Orthorhombic WMo3O8 from first principles

This crystal was built from WMo3S8 (Pmm2; itself made from MoS2 by substitution) by replacing S by O.

r2SCAN+rVV10: meta-GGA DFT (VASP), gave the structure
HSE06@PBE: hybrid DFT (GPAW), at the r2SCAN+rVV10 geometry
LDA: plane-wave DFT (GPAW), at the r2SCAN+rVV10 geometry

Computing times, on virtual CPUs of a shared Intel Xeon server
Method | k-points | One run
r2SCAN+rVV10 (VASP) | 9×3×5 | not given
LDA (GPAW) | 9×3×5 | 4.7 min on 2 CPUs
HSE06@PBE (GPAW) | 5×1×3 | 2 min on 2 CPUs
One run is the wall time to compute the 12-atom cell from scratch, at fixed geometry with those k-points, plus any analysis of its bands, orbitals and charges, which differs between methods.

Spin-orbit coupling is left out of the properties listed below, though the crystal holds W.

The crystal is orthorhombic (Pmm2). Its primitive cell in fractional coordinates:
a, b, c = 2.814, 9.876, 4.874 Å; α, β, γ = 90°, 90°, 90°
O 0 0.3759 0.1638
O 0.5 0.1233 0.3335
O 0 0.6241 0.1638
O 0.5 0.8767 0.3335
O 0.5 0.376 0.6692
O 0 0.1232 0.8335
O 0.5 0.624 0.6692
O 0 0.8768 0.8335
Mo 0 0 0.1669
Mo 0.5 0.5 0.3313
Mo 0.5 0 0.6668
W 0 0.5 0.835

Mo has 6 O at 2.03 to 2.05 Å; W has 6 O at 2.02 to 2.03 Å.

Property | Method and value
Band gap (eV) | r2SCAN+rVV10 gives 0.61, HSE06@PBE gives 1.28, LDA gives 0.49
Formation energy (eV/atom) | r2SCAN+rVV10 gives −2.100
Volume per atom (Å³) | r2SCAN+rVV10 gives 11.29
Harmonic-mean electron mass (m_e) | r2SCAN+rVV10 gives 0.632, LDA gives 0.640
Harmonic-mean hole mass (m_e) | r2SCAN+rVV10 gives 0.49, LDA gives 0.47

In r2SCAN+rVV10 the gap is indirect; the valence edge is mainly Mo d and O p; the conduction edge is mainly Mo d.